Relaxed structures: Ru4Al3In9

Biaxial strain was applied to Ru4Al3In9 in the (001) plane. Positive strain is tensile. Indices refer to the conventional cell of the ordered crystal (P1). The atoms and the rest of the lattice relaxed, so that the only stress is the imposed one.

Ru4Al3In9 (P1), relaxed in r2SCAN+D3(BJ)-ATM:
16
Lattice="0.34 -6.9414 0.0033 0.1118 0.0525 6.9543 -6.8936 0.0013 -0.0013" pbc="T T T"
In -1.33 -6.869 0.032
In 0.117 -2.467 1.008
Ru -5.067 -4.601 1.061
In -3.425 -2.381 1.08
Al 0.131 -5.822 2.407
In -3.131 -5.901 2.47
Ru -1.637 -1.002 2.451
In -5.017 -3.513 3.468
In -1.483 -3.403 3.545
In -6.719 -0.942 4.476
Ru -1.272 -5.806 4.57
Al -3.117 -1.049 4.576
Ru -4.905 -2.364 5.817
Al -6.414 -4.521 5.881
In -3.182 -4.487 5.884
In -5.082 0.027 6.926

Ru4Al3In9 (P1), -1.2% biaxial strain in the (001) plane, relaxed in r2SCAN:
16
Lattice="0.3364 -6.8753 0 0.111 0.0553 7.0336 -6.85 -0.0002 -0.0012" pbc="T T T"
In -1.315 -6.794 0.033
In 0.103 -2.452 1.016
Ru -5.039 -4.557 1.076
In -3.403 -2.36 1.087
Al 0.129 -5.766 2.435
In -3.121 -5.852 2.496
Ru -1.629 -0.988 2.476
In -4.981 -3.475 3.505
In -1.479 -3.371 3.583
In -6.671 -0.93 4.525
Ru -1.264 -5.757 4.623
Al -3.096 -1.031 4.632
Al -6.372 -4.47 5.938
Ru -4.874 -2.346 5.879
In -3.156 -4.44 5.952
In -5.053 0.026 7.003

Ru4Al3In9 (P1), -1.2% biaxial strain in the (001) plane, relaxed in PBEsol:
16
Lattice="0.3328 -6.8479 0.0006 0.108 0.0544 7.007 -6.783 -0.0005 0.0007" pbc="T T T"
In -1.311 -6.774 0.032
In 0.09 -2.439 1.017
Ru -4.985 -4.524 1.061
In -3.361 -2.347 1.087
Al 0.136 -5.736 2.419
In -3.1 -5.821 2.483
Ru -1.612 -0.974 2.477
In -4.923 -3.452 3.491
In -1.459 -3.358 3.571
In -6.594 -0.928 4.513
Ru -1.258 -5.748 4.594
Al -3.079 -1.035 4.621
Al -6.321 -4.459 5.91
In -3.119 -4.43 5.93
Ru -4.833 -2.35 5.873
In -5.009 0.023 6.988

Ru4Al3In9 (P1), -1.2% biaxial strain in the (001) plane, relaxed in r2SCAN+D3(BJ)-ATM:
16
Lattice="0.3357 -6.8579 -0.0008 0.1108 0.056 7.0177 -6.8115 0.001 -0.0016" pbc="T T T"
In -1.306 -6.776 0.033
In 0.096 -2.447 1.01
Ru -5.01 -4.543 1.071
In -3.382 -2.353 1.084
Al 0.13 -5.75 2.429
In -3.109 -5.837 2.492
Ru -1.619 -0.983 2.472
In -4.951 -3.464 3.495
In -1.472 -3.362 3.575
In -6.626 -0.924 4.511
Ru -1.256 -5.743 4.61
Al -3.079 -1.028 4.623
Al -6.336 -4.457 5.922
In -3.132 -4.427 5.941
Ru -4.845 -2.34 5.866
In -5.024 0.027 6.987

Ru4Al3In9 (P1), +1.2% biaxial strain in the (001) plane, relaxed in r2SCAN:
16
Lattice="0.3445 -7.0423 0.0044 0.1134 0.0523 6.9074 -7.0164 -0.0002 -0.001" pbc="T T T"
In -1.362 -6.976 0.029
In 0.138 -2.493 1.005
Ru -5.156 -4.676 1.054
In -3.489 -2.413 1.073
Al 0.131 -5.907 2.392
Ru -1.666 -1.025 2.435
In -3.17 -5.977 2.453
In -5.111 -3.568 3.446
In -1.503 -3.453 3.522
Ru -1.298 -5.88 4.539
Al -3.174 -1.072 4.536
In -6.858 -0.965 4.454
In -3.255 -4.558 5.839
Ru -4.994 -2.389 5.778
Al -6.529 -4.598 5.852
In -5.172 0.028 6.879

Ru4Al3In9 (P1), +1.2% biaxial strain in the (001) plane, relaxed in PBEsol:
16
Lattice="0.3409 -7.0142 0.0024 0.1126 0.0541 6.8791 -6.9478 -0.0005 -0.0012" pbc="T T T"
In -1.353 -6.951 0.027
Ru -5.099 -4.642 1.036
In 0.124 -2.482 1.007
In -3.443 -2.401 1.069
In -3.146 -5.943 2.434
Al 0.139 -5.876 2.374
Ru -1.648 -1.011 2.434
In -5.05 -3.541 3.427
In -1.484 -3.438 3.51
In -6.782 -0.963 4.443
Ru -1.29 -5.871 4.506
Al -3.154 -1.071 4.525
Al -6.474 -4.583 5.815
In -3.217 -4.547 5.808
Ru -4.951 -2.392 5.768
In -5.125 0.026 6.86

Ru4Al3In9 (P1), +1.2% biaxial strain in the (001) plane, relaxed in r2SCAN+D3(BJ)-ATM:
16
Lattice="0.3439 -7.0245 0.004 0.1133 0.0526 6.8915 -6.9769 0.001 -0.0015" pbc="T T T"
In -1.353 -6.959 0.028
Ru -5.126 -4.661 1.049
In 0.132 -2.488 1.001
In -3.466 -2.408 1.071
In -3.156 -5.962 2.448
Al 0.132 -5.89 2.384
Ru -1.656 -1.02 2.43
In -5.082 -3.558 3.438
In -1.495 -3.443 3.516
In -6.812 -0.958 4.44
Ru -1.289 -5.867 4.526
Al -3.157 -1.069 4.527
Al -6.493 -4.585 5.837
In -3.231 -4.545 5.826
Ru -4.965 -2.383 5.765
In -5.141 0.028 6.865

Ru4Al3In9 (P1), +2.4% biaxial strain in the (001) plane, relaxed in r2SCAN:
16
Lattice="0.3486 -7.1258 0.0051 0.115 0.0525 6.8441 -7.0996 -0.0002 -0.0011" pbc="T T T"
In -1.385 -7.066 0.027
Ru -5.216 -4.737 1.041
In -6.948 -2.514 0.994
In -3.529 -2.438 1.063
In -3.197 -6.038 2.433
Al 0.132 -5.973 2.372
Ru -1.685 -1.045 2.415
In -5.176 -3.611 3.415
In -1.515 -3.493 3.492
In -6.948 -0.981 4.415
Ru -1.314 -5.94 4.494
Al -3.215 -1.096 4.486
Ru -5.052 -2.406 5.726
Al -6.609 -4.664 5.808
In -3.301 -4.616 5.784
In -5.23 0.03 6.817

Ru4Al3In9 (P1), +2.4% biaxial strain in the (001) plane, relaxed in PBEsol:
16
Lattice="0.3449 -7.0974 0.0036 0.1144 0.0538 6.8153 -7.0302 -0.0005 -0.0016" pbc="T T T"
In -1.376 -7.042 0.024
Ru -5.157 -4.702 1.023
In 0.138 -2.502 0.999
In -3.485 -2.426 1.061
In -3.172 -6.004 2.412
Al 0.14 -5.943 2.351
Ru -1.666 -1.03 2.413
In -5.116 -3.586 3.397
In -1.496 -3.478 3.48
In -6.872 -0.98 4.404
Ru -1.305 -5.931 4.461
Al -3.194 -1.094 4.476
Ru -5.01 -2.41 5.716
Al -6.553 -4.649 5.77
In -3.262 -4.605 5.752
In -5.182 0.029 6.797

Ru4Al3In9 (P1), +2.4% biaxial strain in the (001) plane, relaxed in r2SCAN+D3(BJ)-ATM:
16
Lattice="0.3479 -7.1078 0.0047 0.1149 0.0527 6.8283 -7.0597 0.001 -0.0017" pbc="T T T"
In -1.376 -7.049 0.026
Ru -5.185 -4.722 1.036
In -6.914 -2.508 0.99
In -3.507 -2.433 1.061
In -3.182 -6.023 2.427
Al 0.133 -5.957 2.363
Ru -1.675 -1.04 2.41
In -5.147 -3.602 3.407
In -1.506 -3.482 3.486
In -6.901 -0.974 4.402
Ru -1.304 -5.926 4.482
Al -3.197 -1.091 4.478
Ru -5.023 -2.4 5.714
Al -6.573 -4.651 5.792
In -3.278 -4.603 5.77
In -5.2 0.03 6.803

Ru4Al3In9 (P1), +2.4% biaxial strain in the (001) plane, other dimensions held, relaxed in r2SCAN:
16
Lattice="0.3486 -7.1258 0.0035 0.1148 0.0539 6.9712 -7.0996 -0.0002 -0.001" pbc="T T T"
In -1.377 -7.059 0.029
In -6.944 -2.519 1.017
Ru -5.217 -4.737 1.068
In -3.536 -2.439 1.077
Al 0.132 -5.983 2.421
In -3.195 -6.047 2.473
Ru -1.687 -1.043 2.454
In -5.172 -3.61 3.479
In -1.52 -3.498 3.549
In -6.958 -0.983 4.499
Ru -1.314 -5.944 4.585
Al -3.21 -1.084 4.568
Ru -5.054 -2.409 5.827
Al -6.603 -4.649 5.915
In -3.302 -4.608 5.892
In -5.233 0.033 6.937

Ru4Al3In9 (P1), +2.4% biaxial strain in the (001) plane, other dimensions held, relaxed in PBEsol:
16
Lattice="0.3449 -7.0974 0.0009 0.1125 0.0561 6.9433 -7.0302 -0.0005 0.0001" pbc="T T T"
In -1.371 -7.036 0.025
In -6.884 -2.504 1.022
Ru -5.158 -4.702 1.052
In -3.491 -2.426 1.075
Al 0.139 -5.952 2.401
In -3.17 -6.013 2.453
Ru -1.669 -1.028 2.453
In -5.11 -3.584 3.462
In -1.504 -3.483 3.535
In -6.885 -0.983 4.492
Ru -1.308 -5.933 4.552
Al -3.191 -1.083 4.558
Ru -5.011 -2.411 5.818
Al -6.549 -4.634 5.879
In -3.265 -4.596 5.862
In -5.185 0.033 6.917

Ru4Al3In9 (P1), +2.4% biaxial strain in the (001) plane, other dimensions held, relaxed in r2SCAN+D3(BJ)-ATM:
16
Lattice="0.3479 -7.1078 0.0038 0.1143 0.0535 6.954 -7.0597 0.001 -0.0012" pbc="T T T"
In -1.369 -7.041 0.028
In -6.91 -2.513 1.013
Ru -5.187 -4.722 1.064
In -3.513 -2.434 1.076
Al 0.133 -5.966 2.414
Ru -1.677 -1.038 2.449
In -3.18 -6.031 2.468
In -5.142 -3.601 3.47
In -1.512 -3.487 3.542
In -6.911 -0.976 4.486
Ru -1.305 -5.93 4.572
Al -3.193 -1.081 4.558
Ru -5.025 -2.404 5.814
Al -6.567 -4.636 5.898
In -3.279 -4.596 5.878
In -5.203 0.032 6.922
